Relaxed structures: MgO2

Films of MgO2 with (110) faces were cut to different thicknesses. Each has the bulk's composition, and bare surfaces. The in-plane lattice was held at the bulk's, and all atoms relaxed.

The (110) surface of MgO2 (Pa-3), 3.4 Å film, relaxed in HSE06:
12
Lattice="4.8335 0 0 0 6.8357 0 0 0 15.9214" pbc="T T F"
O 4.233 2.122 6.719
O 0.6 5.54 6.719
O 0.445 1.527 7.572
Mg 2.441 1.87 7.568
O 4.389 4.945 7.572
Mg 2.393 5.288 7.568
O 2.862 0.182 8.35
O 1.972 3.6 8.35
Mg 4.809 3.256 8.353
Mg 0.024 6.674 8.353
O 3.017 3.005 9.202
O 1.817 6.422 9.202

The (110) surface of MgO2 (Pa-3), 3.4 Å film, relaxed in PBEsol:
12
Lattice="4.8409 0 0 0 6.846 0 0 0 15.9214" pbc="T T F"
O 4.251 2.133 6.709
O 0.59 5.555 6.709
O 0.455 1.517 7.579
Mg 2.448 1.883 7.551
O 4.386 4.94 7.579
Mg 2.392 5.306 7.551
O 2.876 0.194 8.342
O 1.965 3.617 8.342
Mg 4.813 3.251 8.37
Mg 0.028 6.674 8.37
O 3.01 3.002 9.213
O 1.831 6.425 9.213

The (110) surface of MgO2 (Pa-3), 3.4 Å film, relaxed in r2SCAN:
12
Lattice="4.8342 0 0 0 6.8366 0 0 0 15.9214" pbc="T T F"
O 4.24 2.134 6.714
O 0.594 5.552 6.714
O 0.456 1.515 7.589
Mg 2.442 1.881 7.559
O 4.378 4.933 7.589
Mg 2.392 5.3 7.559
O 2.873 0.194 8.332
O 1.961 3.612 8.332
Mg 4.809 3.246 8.363
Mg 0.025 6.664 8.363
O 3.011 2.994 9.207
O 1.823 6.412 9.207

The (110) surface of MgO2 (Pa-3), 3.4 Å film, relaxed in r2SCAN+D3(BJ)-ATM:
12
Lattice="4.8208 0 0 0 6.8177 0 0 0 15.9214" pbc="T T F"
O 4.228 2.131 6.71
O 0.593 5.539 6.71
O 0.455 1.51 7.584
Mg 2.435 1.877 7.555
O 4.366 4.918 7.584
Mg 2.386 5.286 7.555
O 2.865 0.195 8.338
O 1.956 3.604 8.338
Mg 4.796 3.236 8.367
Mg 0.024 6.645 8.367
O 3.003 2.983 9.211
O 1.817 6.392 9.211

The (110) surface of MgO2 (Pa-3), 5.1 Å film, relaxed in HSE06:
18
Lattice="4.8335 0 0 0 6.8357 0 0 0 17.6329" pbc="T T F"
O 4.23 1.732 6.53
O 4.351 4.617 7.175
Mg 2.467 5.221 7.211
O 0.53 5.675 7.197
Mg 2.423 1.739 7.302
O 0.407 1.747 7.61
O 2.841 0.044 8.226
O 1.985 3.986 8.69
Mg 0 0 8.816
Mg 0 3.418 8.816
O 2.848 2.849 8.943
O 1.993 6.792 9.407
O 4.426 5.088 10.023
Mg 2.41 5.097 10.331
O 4.303 1.161 10.436
Mg 2.366 1.615 10.422
O 0.482 2.219 10.458
O 0.604 5.104 11.103

The (110) surface of MgO2 (Pa-3), 5.1 Å film, relaxed in PBEsol:
18
Lattice="4.8409 0 0 0 6.846 0 0 0 17.6329" pbc="T T F"
O 4.183 1.759 6.596
O 4.366 4.616 7.149
Mg 2.517 5.312 7.136
O 0.559 5.676 7.19
Mg 2.389 1.88 7.42
O 0.373 1.74 7.671
O 2.844 0.111 8.194
O 1.97 3.942 8.493
Mg 0 0 8.816
Mg 0 3.423 8.816
O 2.871 2.904 9.14
O 1.997 6.735 9.439
O 4.467 5.106 9.961
Mg 2.451 4.966 10.213
O 4.282 1.17 10.442
Mg 2.324 1.534 10.497
O 0.475 2.231 10.484
O 0.657 5.087 11.037

The (110) surface of MgO2 (Pa-3), 5.1 Å film, relaxed in r2SCAN:
18
Lattice="4.8342 0 0 0 6.8366 0 0 0 17.6329" pbc="T T F"
O 4.174 1.774 6.586
Mg 2.504 5.295 7.14
O 4.356 4.613 7.156
O 0.555 5.688 7.186
Mg 2.387 1.86 7.413
O 0.376 1.74 7.674
O 2.842 0.098 8.202
O 1.969 3.94 8.512
Mg 0 0 8.816
Mg 0 3.418 8.816
O 2.865 2.897 9.12
O 1.992 6.739 9.431
O 4.458 5.097 9.959
Mg 2.447 4.977 10.22
O 4.279 1.148 10.447
Mg 2.331 1.542 10.493
O 0.478 2.223 10.477
O 0.661 5.063 11.047

The (110) surface of MgO2 (Pa-3), 5.1 Å film, relaxed in r2SCAN+D3(BJ)-ATM:
18
Lattice="4.8208 0 0 0 6.8177 0 0 0 17.6329" pbc="T T F"
O 4.157 1.771 6.589
Mg 2.499 5.287 7.135
O 4.345 4.599 7.155
O 0.553 5.675 7.182
Mg 2.375 1.867 7.42
O 0.37 1.734 7.677
O 2.834 0.103 8.203
O 1.963 3.923 8.499
Mg 0 0 8.816
Mg 0 3.409 8.816
O 2.858 2.894 9.134
O 1.987 6.715 9.43
O 4.451 5.084 9.956
Mg 2.445 4.951 10.213
O 4.267 1.142 10.451
Mg 2.321 1.53 10.498
O 0.476 2.219 10.478
O 0.664 5.046 11.044

The (110) surface of MgO2 (Pa-3), 6.8 Å film, relaxed in HSE06:
24
Lattice="4.8335 0 0 0 6.8357 0 0 0 19.3444" pbc="T T F"
O 4.247 1.702 6.516
O 4.338 4.615 7.124
O 0.54 5.649 7.145
Mg 2.446 1.688 7.307
Mg 2.453 5.177 7.342
O 0.432 1.748 7.588
O 2.846 0.026 8.267
Mg 0.04 0.021 8.692
Mg 4.826 3.429 8.685
O 2.846 2.807 8.904
O 1.995 3.984 8.863
O 1.991 6.828 9.448
O 4.408 5.134 9.896
O 0.43 2.32 10.44
O 4.412 1.142 10.481
Mg 2.41 1.698 10.66
Mg 2.457 5.106 10.652
O 0.429 5.1 11.078
O 2.848 3.379 11.756
Mg 0.029 3.439 12.037
Mg 0.037 6.785 12.003
O 1.921 0.512 12.221
O 2.957 6.313 12.2
O 1.83 3.424 12.828

The (110) surface of MgO2 (Pa-3), 6.8 Å film, relaxed in PBEsol:
24
Lattice="4.8409 0 0 0 6.846 0 0 0 19.3444" pbc="T T F"
O 4.252 1.691 6.506
O 4.352 4.606 7.104
O 0.547 5.669 7.138
Mg 2.443 1.699 7.302
Mg 2.464 5.186 7.329
O 0.429 1.75 7.596
O 2.854 0.033 8.256
Mg 0.039 0.018 8.701
Mg 4.832 3.44 8.688
O 2.857 2.802 8.912
O 1.991 4.001 8.862
O 1.985 6.838 9.466
O 4.406 5.143 9.879
O 0.436 2.332 10.433
O 4.412 1.134 10.483
Mg 2.459 5.117 10.644
Mg 2.411 1.694 10.656
O 0.434 5.101 11.088
O 2.849 3.385 11.749
Mg 0.023 3.436 12.043
Mg 0.044 6.795 12.016
O 1.931 0.529 12.24
O 2.967 6.312 12.206
O 1.832 3.443 12.839

The (110) surface of MgO2 (Pa-3), 6.8 Å film, relaxed in r2SCAN:
24
Lattice="4.8342 0 0 0 6.8366 0 0 0 19.3444" pbc="T T F"
O 4.242 1.695 6.504
O 4.34 4.598 7.115
O 0.546 5.666 7.145
Mg 2.44 1.693 7.304
Mg 2.458 5.18 7.33
O 0.432 1.748 7.604
O 2.855 0.031 8.254
Mg 0.038 0.021 8.702
Mg 4.827 3.433 8.69
O 2.856 2.796 8.908
O 1.988 3.997 8.859
O 1.983 6.828 9.463
O 4.4 5.136 9.881
O 0.439 2.332 10.436
O 4.405 1.13 10.486
Mg 2.455 5.106 10.643
Mg 2.41 1.695 10.654
O 0.438 5.097 11.091
O 2.849 3.38 11.74
Mg 0.023 3.434 12.041
Mg 0.041 6.784 12.014
O 1.922 0.529 12.23
O 2.963 6.298 12.2
O 1.825 3.433 12.84

The (110) surface of MgO2 (Pa-3), 6.8 Å film, relaxed in r2SCAN+D3(BJ)-ATM:
24
Lattice="4.8208 0 0 0 6.8177 0 0 0 19.3444" pbc="T T F"
O 4.23 1.69 6.504
O 4.329 4.582 7.113
O 0.544 5.654 7.146
Mg 2.432 1.689 7.305
Mg 2.452 5.165 7.33
O 0.43 1.743 7.606
O 2.848 0.031 8.257
Mg 0.038 0.021 8.706
Mg 4.814 3.424 8.692
O 2.849 2.787 8.91
O 1.982 3.988 8.86
O 1.977 6.809 9.466
O 4.387 5.122 9.879
O 0.438 2.326 10.434
O 4.393 1.126 10.485
Mg 2.449 5.092 10.639
Mg 2.403 1.69 10.652
O 0.438 5.083 11.087
O 2.84 3.371 11.738
Mg 0.022 3.424 12.039
Mg 0.041 6.765 12.014
O 1.919 0.531 12.232
O 2.955 6.277 12.199
O 1.82 3.423 12.84
